Ta2VAl9 (Fmmm)

Ta2VAl9 was built from Ta2NbAl9 (Fmmm; itself made from TaAl3 by substitution) by replacing Nb by V.

Structure relaxed by PBE in the program GPAW. Also run on that structure: r2SCAN (VASP). Relaxed separately: the machine-learned potential MACE-MPA-0.

Computing times, on virtual CPUs of a shared server
Method | k-points | One run
PBE (GPAW) | 7×7×7 | 3.6 min on 6 CPUs
r2SCAN (VASP) | 7×7×7 | not given
MACE-MPA-0 | n/a | under 1 s on 1 CPU
One run is the wall time to compute the 12-atom cell from scratch, at fixed geometry with those k-points, plus any analysis of its bands, orbitals and charges, which differs between methods.

The density of states is a broadened average over interpolated bands, and can be 20% or more from the value at the Fermi level itself.

The crystal is orthorhombic (Fmmm). Its primitive cell in POSCAR format:
Ta2VAl9
1.0
0 2.7128 4.2522
0 -2.7128 4.2522
8.1312 2.7128 0
Al V Ta
9 1 2
Direct
0.6635 0.3365 0.6731
0.0823 0.4177 0.8353
0.25 0.25 0.5
0 0 0
0.4177 0.0823 0.1647
0.5823 0.9177 0.8353
0.3365 0.6635 0.3269
0.75 0.75 0.5
0.9177 0.5823 0.1647
0.5 0.5 0
0.1668 0.8332 0.6663
0.8332 0.1668 0.3337

Property | Method and value
Formation energy (eV/atom) | PBE gives −0.304, MACE-MPA-0 gives −0.308
Volume per atom (Å³) | PBE gives 15.63, MACE-MPA-0 gives 15.01
Bulk modulus (GPa) | MACE-MPA-0 gives 151
Density of states within 0.4 eV of E_F (states/eV per atom) | PBE gives 0.24, r2SCAN gives 0.18

It has no band gap in PBE, and the states at the Fermi level are mainly V d and Ta d.

At 0 K, MACE-MPA-0 finds no imaginary vibration in a supercell of 48 atoms.